Relaxed structures: TiVCo2Si2

Films of TiVCo2Si2 with (010) faces were cut to different thicknesses. Each has the bulk's composition, and bare surfaces. Indices refer to the conventional cell of the ordered crystal (P21/m). The in-plane lattice was held at the bulk's, and all atoms relaxed.

TiVCo2Si2 (P21/m), relaxed in LDA (Quantum ESPRESSO):
{"group": "P2_1/m", "cell": {"a": 5.912, "b": 3.573, "c": 6.711, "beta": 90.74}, "sites": [["Co", "2e", 0.1462, 0.25, 0.5594], ["Co", "2e", 0.3572, 0.75, 0.064], ["Si", "2e", 0.2218, 0.75, 0.3767], ["Si", "2e", 0.2611, 0.25, 0.8848], ["Ti", "2e", 0.4785, 0.75, 0.6905], ["V", "2e", 0.0198, 0.25, 0.1805]]}

The (010) surface of TiVCo2Si2 (P21/m), 3.6 Å film, relaxed in LDA (Quantum ESPRESSO):
12
Lattice="6.7115 0.0007 0 -0.0764 5.9111 0 0 0 14.788" pbc="T T F"
Si 3.126 0.758 6.407
Si 0.247 4.008 6.38
Co 1.067 1.881 6.469
Co 2.488 4.388 6.468
Ti 4.537 3.06 6.654
V 5.599 0.025 6.972
V 1.036 5.886 7.816
Ti 2.098 2.852 8.134
Co 4.147 1.524 8.32
Co 5.568 4.031 8.319
Si 6.388 1.903 8.408
Si 3.509 5.154 8.381

The (010) surface of TiVCo2Si2 (P21/m), 5.4 Å film, relaxed in LDA (Quantum ESPRESSO):
18
Lattice="6.7115 0.0007 0 -0.0764 5.9111 0 0 0 16.576" pbc="T T F"
Si 2.735 0.959 6.346
Si 0.452 4.45 6.341
Co 2.704 4.58 6.436
Co 0.774 2.203 6.502
Ti 4.643 2.991 6.627
V 5.325 0.055 6.807
Co 3.915 1.264 8.288
Si 6.245 1.736 8.288
Ti 1.954 2.913 8.288
Co 6.071 3.96 8.288
Si 3.781 4.772 8.288
V 1.202 5.903 8.288
V 5.325 0.055 9.769
Ti 4.643 2.991 9.949
Co 0.774 2.203 10.074
Co 2.704 4.58 10.14
Si 2.735 0.959 10.23
Si 0.452 4.45 10.235

The (010) surface of TiVCo2Si2 (P21/m), 7.2 Å film, relaxed in LDA (Quantum ESPRESSO):
24
Lattice="6.7115 0.0007 0 -0.0764 5.9111 0 0 0 18.364" pbc="T T F"
Si 2.664 1.136 6.309
Si 0.52 4.448 6.33
Ti 4.783 2.997 6.478
Co 0.583 2.128 6.592
Co 2.844 4.823 6.632
V 5.247 5.849 6.729
Ti 1.967 3.059 8.108
V 1.182 0.083 8.228
Co 3.771 0.819 8.251
Si 5.937 1.594 8.311
Co 6.195 3.813 8.28
Si 4.092 4.521 8.399
Si 2.543 1.39 9.965
Co 0.44 2.099 10.084
Si 0.698 4.318 10.053
Co 2.864 5.093 10.113
V 5.453 5.829 10.136
Ti 4.668 2.853 10.256
V 1.388 0.063 11.635
Co 3.791 1.089 11.732
Co 6.052 3.784 11.772
Ti 1.852 2.915 11.886
Si 6.115 1.463 12.034
Si 3.971 4.776 12.055
